Y6NbSe12 (R-3)

This crystal was built from Y6NbO12 (R-3) by replacing O by Se.

Method
r2SCAN: meta-GGA DFT (VASP), gave the structure
HSE06: hybrid DFT (VASP), at the r2SCAN geometry
PBEsol: plane-wave DFT (VASP), relaxed for itself
MACE-MPA-0: machine-learned potential, relaxed for itself

Computing times, on virtual CPUs of a shared Intel Xeon server
Method | k-points | One run
r2SCAN (VASP) | 5×5×5 | not given
r2SCAN (GPAW) | 5×5×5 | 18 min on 8 CPUs
PBEsol (VASP) | 5×5×5 | not given
HSE06 (VASP) | 6×6×6 | not given
MACE-MPA-0 | n/a | under 1 s on 1 CPU
One run is the wall time to compute the 19-atom cell from scratch, at fixed geometry with those k-points, plus any analysis of its bands, orbitals and charges, which differs between methods. HSE06 (VASP) takes its exact exchange from every second k-point along each axis.

HSE06 tends to make a metal's bands too wide and its moments too large, so a GGA is often nearer to measurement. The density of states is a broadened average over interpolated bands, and can be 20% or more from the value at the Fermi level itself.

Structure
{"space_group": "R-3 (No. 148, hexagonal axes)", "abc_angstrom": [12.273, 12.273, 11.711], "angles": [90, 90, 120], "sites": [["Se", "18f", 0.1832, 0.2157, 0.3951], ["Se", "18f", 0.1954, 0.0522, 0.1216], ["Y", "18f", 0.1093, 0.3911, 0.0266], ["Nb", "3a", 0, 0, 0]]}

Properties
Formation energy (eV/atom): r2SCAN gives −1.782, PBEsol gives −1.527, MACE-MPA-0 gives −1.533
Volume per atom (Å³): r2SCAN gives 26.80, PBEsol gives 25.71, MACE-MPA-0 gives 27.08
Bulk modulus (GPa): MACE-MPA-0 gives 43
Density of states within 0.4 eV of E_F (states/eV per atom): r2SCAN gives 0.49, HSE06 gives 0.42, PBEsol gives 0.46

It has no band gap in r2SCAN, and the states at the Fermi level are mainly Se p. It has none in HSE06 either.

Stability
At 0 K, MACE-MPA-0 finds it unstable, with imaginary vibration at the zone centre (down to 58i cm⁻¹).